KVSe2O8 (C2/m)

This crystal was built from KVS2O8 (C2/m) by replacing S by Se.

Method
Structure relaxed by r2SCAN in the program VASP. Also run on that structure: the hybrid HSE06 (VASP). Relaxed separately: PBEsol (VASP).

Computing times, on virtual CPUs of a shared Intel Xeon server
Method | k-points | One run
r2SCAN (VASP) | 8×8×4 | 4.7 min on 12 CPUs
PBEsol (VASP) | 8×8×4 | 4.2 min on 8 CPUs
SCAN (VASP) | 8×8×4 | 17 min on 8 CPUs
rMGGAC (VASP) | 8×8×4 | 20 min on 16 CPUs
HSE06 (VASP) | 4×4×2 | 13 min on 16 CPUs
sX-LDA (VASP) | 4×4×2 | 43 min on 16 CPUs
One run is the wall time to compute the 12-atom cell from scratch, at fixed geometry with those k-points, plus any analysis of its bands, orbitals and charges, which differs between methods.

The spins were started parallel, and another order may lie lower.

Structure
The crystal is monoclinic (C2/m). Its primitive cell in extended XYZ format, in Å:
12
Lattice="4.2183 -2.7107 -0.0078 4.2183 2.7107 -0.0078 -0.6117 0 7.8622" pbc="T T T"
O 1.684 0 4.217
O 6.141 0 3.63
O 2.074 0 6.986
O 5.751 0 0.861
O 4.095 -1.337 2.488
O 3.73 1.337 5.358
O 3.73 -1.337 5.358
O 4.095 1.337 2.488
Se 2.72 0 5.499
Se 5.105 0 2.348
K 0 0 0
V -0.306 0 3.931

V has 6 O at 2.00 to 2.01 Å; Se has 4 O at 1.62 to 1.68 Å.

Properties
Method | Band gap (eV) | Formation energy (eV/atom) | Spin moment per atom (μB) | Volume per atom (Å³)
r2SCAN | 0.63 | −1.389 | 0.17 | 14.98
HSE06 | 2.92 | n/a | 0.17 | n/a
PBEsol | 0.00 | −1.271 | 0.17 | 15.02

In r2SCAN the valence edge is mainly V d and O p; the conduction edge is mainly V d. sX-LDA typically makes a semiconductor's gap 0.5 eV too narrow. The hybrid sX-LDA in the program VASP disagrees on the band gap, giving 3.91 eV. PBEsol+DMFT in the program w2dynamics has no result, as its Monte Carlo chains stayed in different states.

Stability
At 0 K, the machine-learned potential SevenNet-l3i5 finds no imaginary vibration in a supercell of 48 atoms.